Crystal record: Mo2ZrN3 (P-3m1)

Mo2ZrN3 was modelled from Hf2ZrN3 (P-3m1; itself made from HfN by substitution) by replacing Hf by Mo.

How was it computed?
GPAW relaxed the cell in PBE, with GPAW's PBE PAW data sets, plane waves to 850 eV, Gaussian smearing of 0.1 eV. A copy was also relaxed with the machine-learned potential MACE-MPA-0.

Computing times, on virtual CPUs of a shared server
Method | k-points | One run
PBE (GPAW) | 12×12×2 | 3.8 min on 8 CPUs
MACE-MPA-0 | n/a | under 1 s on 1 CPU
One run is the wall time to compute the 12-atom cell from scratch, at fixed geometry with those k-points, plus any analysis of its bands, orbitals and charges, which differs between methods.

The density of states is a broadened average over interpolated bands, and can be 20% or more from the value at the Fermi level itself.

Where are the atoms?
Trigonal, P-3m1 (No. 164), with a = 2.996 Å, c = 16.504 Å
N 2c (0, 0, 0.1616), 1a (0, 0, 0), 2c (0, 0, 0.3214), 1b (0, 0, 1/2)
Zr 2d (2/3, 1/3, 0.4156)
Mo 2d (2/3, 1/3, 0.0813), 2d (1/3, 2/3, 0.2465)

What does the calculation predict?
Formation energy (eV/atom): PBE gives −0.627, MACE-MPA-0 gives −0.656
Volume per atom (Å³): PBE gives 10.69, MACE-MPA-0 gives 10.95
Density of states within 0.4 eV of E_F (states/eV per atom): PBE gives 0.55

It has no band gap in PBE, and the states at the Fermi level are mainly Mo d.

What is known of its stability?
At 0 K, MACE-MPA-0 finds it unstable, with imaginary vibration at the zone centre (down to 62i cm⁻¹).